Orthorhombic BaMgOS from first principles

This crystal was built from BaZnOS (Cmcm) by replacing Zn by Mg.

How was it computed?
We optimised the atoms and lattice with plane-wave r2SCAN in our DFT code, keeping the symmetry. We then ran the hybrid HSE06@PBE (GPAW) on the result. For comparison we relaxed it with PBEsol (our DFT code).

Computing times, on virtual CPUs of a shared Intel Xeon (Granite Rapids) server
Method | k-points | One run
r2SCAN (our DFT code) | 7×7×5 | 52 s on 1 CPU
PBEsol (our DFT code) | 7×7×5 | 19 s on 1 CPU
HSE06@PBE (GPAW) | 4×4×3 | not given
One run is the wall time to compute the 8-atom cell from scratch, at fixed geometry with those k-points, plus any analysis of its bands, orbitals and charges, which differs between methods.

The formation energy's elemental references include the S8 molecule.

Where are the atoms?
The crystal is orthorhombic (Cmcm). Its primitive cell in JSON:
{"lattice_angstrom": [[2.0509, 0.0, -6.4726], [2.0509, 0.0, 6.4726], [0.0, -6.1652, 0.0]], "species": ["O", "O", "S", "S", "Mg", "Mg", "Ba", "Ba"], "fractional": [[0.5, 0.5, 0.0], [0.5, 0.5, 0.5], [0.1935, 0.8065, 0.25], [0.8065, 0.1935, 0.75], [0.5907, 0.4093, 0.25], [0.4093, 0.5907, 0.75], [0.1124, 0.8876, 0.75], [0.8876, 0.1124, 0.25]]}

What does the calculation predict?
Band gap (eV): r2SCAN gives 3.02, HSE06@PBE gives 3.64, PBEsol gives 2.41
Formation energy (eV/atom): r2SCAN gives −2.494, PBEsol gives −2.268
Volume per atom (Å³): r2SCAN gives 20.46, PBEsol gives 19.84
Mean static permittivity: r2SCAN gives 17.6, PBEsol gives 20.3
Bulk modulus (GPa): PBEsol gives 60

In r2SCAN the gap is indirect; the valence edge is mainly S p; the conduction edge is mainly Ba d.

What is known of its stability?
At 0 K, r2SCAN finds no imaginary vibration at the zone centre, though the machine-learned potential MACE-MPA-0 finds it unstable, with imaginary vibration at the zone centre (down to 35i cm⁻¹).